Relaxed structures: TaS2

Biaxial strain was applied to TaS2 in the (0001) plane. Positive strain is tensile. The atoms and the rest of the lattice relaxed, so that the only stress is the imposed one.

TaS2 (R3m), relaxed in optB88-vdW (VASP):
{"group": "R3m", "cell": {"a": 3.34, "c": 18.432}, "sites": [["S", "3a", 0, 0, 0.5814], ["S", "3a", 0, 0, 0.7517], ["Ta", "3a", 0, 0, 0]]}

TaS2 (R3m), relaxed in rev-vdW-DF2 (CP2K):
{"group": "R3m", "cell": {"a": 3.312, "c": 18.153}, "sites": [["S", "3a", 0, 0, 0.5803], ["S", "3a", 0, 0, 0.7529], ["Ta", "3a", 0, 0, 0.0001]]}

TaS2 (R3m), -2% biaxial strain in the (0001) plane, relaxed in r2SCAN+D3(BJ) (our DFT code):
{"group": "R3m", "cell": {"a": 3.253, "c": 18.396}, "sites": [["S", "3a", 0, 0, 0.5811], ["S", "3a", 0, 0, 0.7521], ["Ta", "3a", 0, 0, 0]]}

TaS2 (R3m), -2% biaxial strain in the (0001) plane, relaxed in rVV10 (our DFT code):
{"group": "R3m", "cell": {"a": 3.294, "c": 18.517}, "sites": [["S", "3a", 0, 0, 0.2472], ["S", "3a", 0, 0, 0.4197], ["Ta", "3a", 0, 0, 0]]}

TaS2 (R3m), -2% biaxial strain in the (0001) plane, relaxed in optB88-vdW (VASP):
{"group": "R3m", "cell": {"a": 3.274, "c": 18.542}, "sites": [["S", "3a", 0, 0, 0.2476], ["S", "3a", 0, 0, 0.4192], ["Ta", "3a", 0, 0, 0]]}

TaS2 (R3m), -2% biaxial strain in the (0001) plane, relaxed in r2SCAN+rVV10 (VASP):
{"group": "R3m", "cell": {"a": 3.26, "c": 18.497}, "sites": [["S", "3a", 0, 0, 0.5815], ["S", "3a", 0, 0, 0.7517], ["Ta", "3a", 0, 0, 0]]}

TaS2 (R3m), -2% biaxial strain in the (0001) plane, relaxed in HSE06+D3(BJ) (our DFT code):
{"group": "R3m", "cell": {"a": 3.212, "c": 17.66}, "sites": [["S", "3a", 0, 0, 0.2444], ["S", "3a", 0, 0, 0.4224], ["Ta", "3a", 0, 0, 0]]}

TaS2 (R3m), -2% biaxial strain in the (0001) plane, relaxed in rev-vdW-DF2 (CP2K):
{"group": "R3m", "cell": {"a": 3.246, "c": 18.258}, "sites": [["S", "3a", 0, 0, 0.5797], ["S", "3a", 0, 0, 0.7535], ["Ta", "3a", 0, 0, 0]]}

TaS2 (R3m), -1% biaxial strain in the (0001) plane, relaxed in rVV10 (our DFT code):
{"group": "R3m", "cell": {"a": 3.328, "c": 18.456}, "sites": [["S", "3a", 0, 0, 0.2475], ["S", "3a", 0, 0, 0.4194], ["Ta", "3a", 0, 0, 0]]}

TaS2 (R3m), -1% biaxial strain in the (0001) plane, relaxed in optB88-vdW (VASP):
{"group": "R3m", "cell": {"a": 3.307, "c": 18.488}, "sites": [["S", "3a", 0, 0, 0.5811], ["S", "3a", 0, 0, 0.7521], ["Ta", "3a", 0, 0, 0]]}

TaS2 (R3m), -1% biaxial strain in the (0001) plane, relaxed in r2SCAN+rVV10 (VASP):
{"group": "R3m", "cell": {"a": 3.293, "c": 18.449}, "sites": [["S", "3a", 0, 0, 0.5818], ["S", "3a", 0, 0, 0.7514], ["Ta", "3a", 0, 0, 0]]}

TaS2 (R3m), -1% biaxial strain in the (0001) plane, relaxed in HSE06+D3(BJ) (our DFT code):
{"group": "R3m", "cell": {"a": 3.245, "c": 17.634}, "sites": [["S", "3a", 0, 0, 0.578], ["S", "3a", 0, 0, 0.7551], ["Ta", "3a", 0, 0, 0]]}

TaS2 (R3m), -1% biaxial strain in the (0001) plane, relaxed in rev-vdW-DF2 (CP2K):
{"group": "R3m", "cell": {"a": 3.279, "c": 18.206}, "sites": [["S", "3a", 0, 0, 0.2468], ["S", "3a", 0, 0, 0.42], ["Ta", "3a", 0, 0, 0]]}

TaS2 (R3m), +1% biaxial strain in the (0001) plane, relaxed in rVV10 (our DFT code):
{"group": "R3m", "cell": {"a": 3.395, "c": 18.331}, "sites": [["S", "3a", 0, 0, 0.248], ["S", "3a", 0, 0, 0.4188], ["Ta", "3a", 0, 0, 0]]}

TaS2 (R3m), +1% biaxial strain in the (0001) plane, relaxed in optB88-vdW (VASP):
{"group": "R3m", "cell": {"a": 3.374, "c": 18.374}, "sites": [["S", "3a", 0, 0, 0.5817], ["S", "3a", 0, 0, 0.7515], ["Ta", "3a", 0, 0, 0]]}

TaS2 (R3m), +1% biaxial strain in the (0001) plane, relaxed in r2SCAN+rVV10 (VASP):
{"group": "R3m", "cell": {"a": 3.359, "c": 18.346}, "sites": [["S", "3a", 0, 0, 0.5824], ["S", "3a", 0, 0, 0.7508], ["Ta", "3a", 0, 0, 0]]}

TaS2 (R3m), +1% biaxial strain in the (0001) plane, relaxed in HSE06+D3(BJ) (our DFT code):
{"group": "R3m", "cell": {"a": 3.31, "c": 17.561}, "sites": [["S", "3a", 0, 0, 0.5788], ["S", "3a", 0, 0, 0.7543], ["Ta", "3a", 0, 0, 0.0001]]}

TaS2 (R3m), +1% biaxial strain in the (0001) plane, relaxed in rev-vdW-DF2 (CP2K):
{"group": "R3m", "cell": {"a": 3.345, "c": 18.089}, "sites": [["S", "3a", 0, 0, 0.5805], ["S", "3a", 0, 0, 0.7526], ["Ta", "3a", 0, 0, 0.0001]]}

TaS2 (R3m), +2% biaxial strain in the (0001) plane, relaxed in r2SCAN+D3(BJ) (our DFT code):
{"group": "R3m", "cell": {"a": 3.386, "c": 18.22}, "sites": [["S", "3a", 0, 0, 0.2493], ["S", "3a", 0, 0, 0.4175], ["Ta", "3a", 0, 0, 0]]}

TaS2 (R3m), +2% biaxial strain in the (0001) plane, relaxed in rVV10 (our DFT code):
{"group": "R3m", "cell": {"a": 3.429, "c": 18.262}, "sites": [["S", "3a", 0, 0, 0.2482], ["S", "3a", 0, 0, 0.4186], ["Ta", "3a", 0, 0, 0.9999]]}

TaS2 (R3m), +2% biaxial strain in the (0001) plane, relaxed in optB88-vdW (VASP):
{"group": "R3m", "cell": {"a": 3.407, "c": 18.314}, "sites": [["S", "3a", 0, 0, 0.582], ["S", "3a", 0, 0, 0.7512], ["Ta", "3a", 0, 0, 0]]}

TaS2 (R3m), +2% biaxial strain in the (0001) plane, relaxed in r2SCAN+rVV10 (VASP):
{"group": "R3m", "cell": {"a": 3.393, "c": 18.292}, "sites": [["S", "3a", 0, 0, 0.5827], ["S", "3a", 0, 0, 0.7505], ["Ta", "3a", 0, 0, 0]]}

TaS2 (R3m), +2% biaxial strain in the (0001) plane, relaxed in HSE06+D3(BJ) (our DFT code):
{"group": "R3m", "cell": {"a": 3.343, "c": 17.518}, "sites": [["S", "3a", 0, 0, 0.246], ["S", "3a", 0, 0, 0.4208], ["Ta", "3a", 0, 0, 0.9999]]}

TaS2 (R3m), +2% biaxial strain in the (0001) plane, relaxed in rev-vdW-DF2 (CP2K):
{"group": "R3m", "cell": {"a": 3.378, "c": 18.02}, "sites": [["S", "3a", 0, 0, 0.5807], ["S", "3a", 0, 0, 0.7524], ["Ta", "3a", 0, 0, 0.0001]]}

TaS2 (R3m), +2% biaxial strain in the (0001) plane, other dimensions held, relaxed in r2SCAN+D3(BJ) (our DFT code):
{"group": "R3m", "cell": {"a": 3.386, "c": 18.31}, "sites": [["S", "3a", 0, 0, 0.2497], ["S", "3a", 0, 0, 0.4171], ["Ta", "3a", 0, 0, 0]]}

TaS2 (R3m), +2% biaxial strain in the (0001) plane, other dimensions held, relaxed in rVV10 (our DFT code):
{"group": "R3m", "cell": {"a": 3.429, "c": 18.394}, "sites": [["S", "3a", 0, 0, 0.2488], ["S", "3a", 0, 0, 0.4181], ["Ta", "3a", 0, 0, 0]]}

TaS2 (R3m), +2% biaxial strain in the (0001) plane, other dimensions held, relaxed in optB88-vdW (VASP):
{"group": "R3m", "cell": {"a": 3.407, "c": 18.433}, "sites": [["S", "3a", 0, 0, 0.5825], ["S", "3a", 0, 0, 0.7507], ["Ta", "3a", 0, 0, 0]]}

TaS2 (R3m), +2% biaxial strain in the (0001) plane, other dimensions held, relaxed in r2SCAN+rVV10 (VASP):
{"group": "R3m", "cell": {"a": 3.393, "c": 18.396}, "sites": [["S", "3a", 0, 0, 0.5831], ["S", "3a", 0, 0, 0.75], ["Ta", "3a", 0, 0, 0]]}

TaS2 (R3m), +2% biaxial strain in the (0001) plane, other dimensions held, relaxed in HSE06+D3(BJ) (our DFT code):
{"group": "R3m", "cell": {"a": 3.343, "c": 17.592}, "sites": [["S", "3a", 0, 0, 0.2464], ["S", "3a", 0, 0, 0.4205], ["Ta", "3a", 0, 0, 0.9999]]}

TaS2 (R3m), +2% biaxial strain in the (0001) plane, other dimensions held, relaxed in rev-vdW-DF2 (CP2K):
{"group": "R3m", "cell": {"a": 3.378, "c": 18.15}, "sites": [["S", "3a", 0, 0, 0.5812], ["S", "3a", 0, 0, 0.7519], ["Ta", "3a", 0, 0, 0.0001]]}
